Relaxed structures: Ti5WZn2

In Ti5WZn2, every Ti atom was replaced by Zr or Hf. Each began in the structure of Ti5WZn2, and the atoms and the lattice relaxed within its symmetry.

Ti5WZn2 (I4/mmm), relaxed in PBEsol (our DFT code):
{"group": "I4/mmm", "cell": {"a": 4.511, "c": 12.197}, "sites": [["Ti", "2a", 0, 0, 0], ["Ti", "8g", 0, 0.5, 0.1231], ["W", "2b", 0, 0, 0.5], ["Zn", "4e", 0, 0, 0.2489]]}

Ti5WZn2 (I4/mmm), relaxed in LDA (GPAW):
{"group": "I4/mmm", "cell": {"a": 4.48, "c": 11.914}, "sites": [["Ti", "2a", 0, 0, 0], ["Ti", "8g", 0, 0.5, 0.1234], ["W", "2b", 0, 0, 0.5], ["Zn", "4e", 0, 0, 0.2488]]}

Ti5WZn2 (I4/mmm), relaxed in MS-B86bl (VASP):
{"group": "I4/mmm", "cell": {"a": 4.514, "c": 12.598}, "sites": [["Ti", "2a", 0, 0, 0], ["Ti", "8g", 0, 0.5, 0.1238], ["W", "2b", 0, 0, 0.5], ["Zn", "4e", 0, 0, 0.2497]]}

Ti5WZn2 (I4/mmm), relaxed in r2SCAN+SOC (our DFT code):
{"group": "I4/mmm", "cell": {"a": 4.491, "c": 12.663}, "sites": [["Ti", "2a", 0, 0, 0], ["Ti", "8g", 0, 0.5, 0.1243], ["W", "2b", 0, 0, 0.5], ["Zn", "4e", 0, 0, 0.2494]]}

Ti5WZn2 (I4/mmm), relaxed in HISS (our DFT code):
{"group": "I4/mmm", "cell": {"a": 4.414, "c": 13.133}, "sites": [["Ti", "2a", 0, 0, 0], ["Ti", "8g", 0, 0.5, 0.1254], ["W", "2b", 0, 0, 0.5], ["Zn", "4e", 0, 0, 0.2505]]}

Ti5WZn2 (I4/mmm), relaxed in HSE06 (our DFT code):
{"group": "I4/mmm", "cell": {"a": 4.447, "c": 13.039}, "sites": [["Ti", "2a", 0, 0, 0], ["Ti", "8g", 0, 0.5, 0.124], ["W", "2b", 0, 0, 0.5], ["Zn", "4e", 0, 0, 0.25]]}

Zr5WZn2 (I4/mmm), relaxed in PBEsol (our DFT code):
{"group": "I4/mmm", "cell": {"a": 4.869, "c": 12.709}, "sites": [["W", "2b", 0, 0, 0.5], ["Zn", "4e", 0, 0, 0.2509], ["Zr", "2a", 0, 0, 0], ["Zr", "8g", 0, 0.5, 0.1265]]}

Zr5WZn2 (I4/mmm), relaxed in MS-B86bl (VASP):
{"group": "I4/mmm", "cell": {"a": 4.894, "c": 12.984}, "sites": [["W", "2b", 0, 0, 0.5], ["Zn", "4e", 0, 0, 0.25], ["Zr", "2a", 0, 0, 0], ["Zr", "8g", 0, 0.5, 0.1261]]}

Zr5WZn2 (I4/mmm), relaxed in HSE06 (our DFT code):
{"group": "I4/mmm", "cell": {"a": 4.829, "c": 13.559}, "sites": [["W", "2b", 0, 0, 0.5], ["Zn", "4e", 0, 0, 0.2501], ["Zr", "2a", 0, 0, 0], ["Zr", "8g", 0, 0.5, 0.1262]]}

Hf5WZn2 (I4/mmm), relaxed in PBEsol (our DFT code) (doubtful: it relaxed to a cell whose proportions differ from the given one's by over 8%):
{"group": "I4/mmm", "cell": {"a": 4.741, "c": 13.171}, "sites": [["Hf", "2a", 0, 0, 0], ["Hf", "8g", 0, 0.5, 0.1272], ["W", "2b", 0, 0, 0.5], ["Zn", "4e", 0, 0, 0.2491]]}

Hf5WZn2 (I4/mmm), relaxed in LDA (GPAW) (doubtful: it relaxed to a cell whose proportions differ from the given one's by over 8%):
{"group": "I4/mmm", "cell": {"a": 4.732, "c": 12.759}, "sites": [["Hf", "2a", 0, 0, 0], ["Hf", "8g", 0, 0.5, 0.127], ["W", "2b", 0, 0, 0.5], ["Zn", "4e", 0, 0, 0.2493]]}

Hf5WZn2 (I4/mmm), relaxed in MS-B86bl (VASP):
{"group": "I4/mmm", "cell": {"a": 4.682, "c": 13.753}, "sites": [["Hf", "2a", 0, 0, 0], ["Hf", "8g", 0, 0.5, 0.128], ["W", "2b", 0, 0, 0.5], ["Zn", "4e", 0, 0, 0.2485]]}

Hf5WZn2 (I4/mmm), relaxed in r2SCAN+SOC (our DFT code):
{"group": "I4/mmm", "cell": {"a": 4.661, "c": 14.07}, "sites": [["Hf", "2a", 0, 0, 0], ["Hf", "8g", 0, 0.5, 0.1295], ["W", "2b", 0, 0, 0.5], ["Zn", "4e", 0, 0, 0.2486]]}

Hf5WZn2 (I4/mmm), relaxed in HISS (our DFT code):
{"group": "I4/mmm", "cell": {"a": 4.663, "c": 14.311}, "sites": [["Hf", "2a", 0, 0, 0], ["Hf", "8g", 0, 0.5, 0.1294], ["W", "2b", 0, 0, 0.5], ["Zn", "4e", 0, 0, 0.2491]]}

Hf5WZn2 (I4/mmm), relaxed in HSE06 (our DFT code):
{"group": "I4/mmm", "cell": {"a": 4.667, "c": 14.347}, "sites": [["Hf", "2a", 0, 0, 0], ["Hf", "8g", 0, 0.5, 0.1289], ["W", "2b", 0, 0, 0.5], ["Zn", "4e", 0, 0, 0.2489]]}

Zr5WZn2 (I4/mmm), held on the lattice of Ti5WZn2, relaxed in r2SCAN (our DFT code):
{"group": "I4/mmm", "cell": {"a": 4.495, "c": 12.643}, "sites": [["W", "2b", 0, 0, 0.5], ["Zn", "4e", 0, 0, 0.2506], ["Zr", "2a", 0, 0, 0], ["Zr", "8g", 0, 0.5, 0.1292]]}

Zr5WZn2 (I4/mmm), held on the lattice of Ti5WZn2, relaxed in PBEsol (our DFT code):
{"group": "I4/mmm", "cell": {"a": 4.511, "c": 12.198}, "sites": [["W", "2b", 0, 0, 0.5], ["Zn", "4e", 0, 0, 0.2512], ["Zr", "2a", 0, 0, 0], ["Zr", "8g", 0, 0.5, 0.1288]]}

Zr5WZn2 (I4/mmm), held on the lattice of Ti5WZn2, relaxed in MS-B86bl (VASP):
{"group": "I4/mmm", "cell": {"a": 4.513, "c": 12.599}, "sites": [["W", "2b", 0, 0, 0.5], ["Zn", "4e", 0, 0, 0.2503], ["Zr", "2a", 0, 0, 0], ["Zr", "8g", 0, 0.5, 0.1287]]}

Zr5WZn2 (I4/mmm), held on the lattice of Ti5WZn2, relaxed in HSE06 (our DFT code):
{"group": "I4/mmm", "cell": {"a": 4.447, "c": 13.038}, "sites": [["W", "2b", 0, 0, 0.5], ["Zn", "4e", 0, 0, 0.2502], ["Zr", "2a", 0, 0, 0], ["Zr", "8g", 0, 0.5, 0.1291]]}
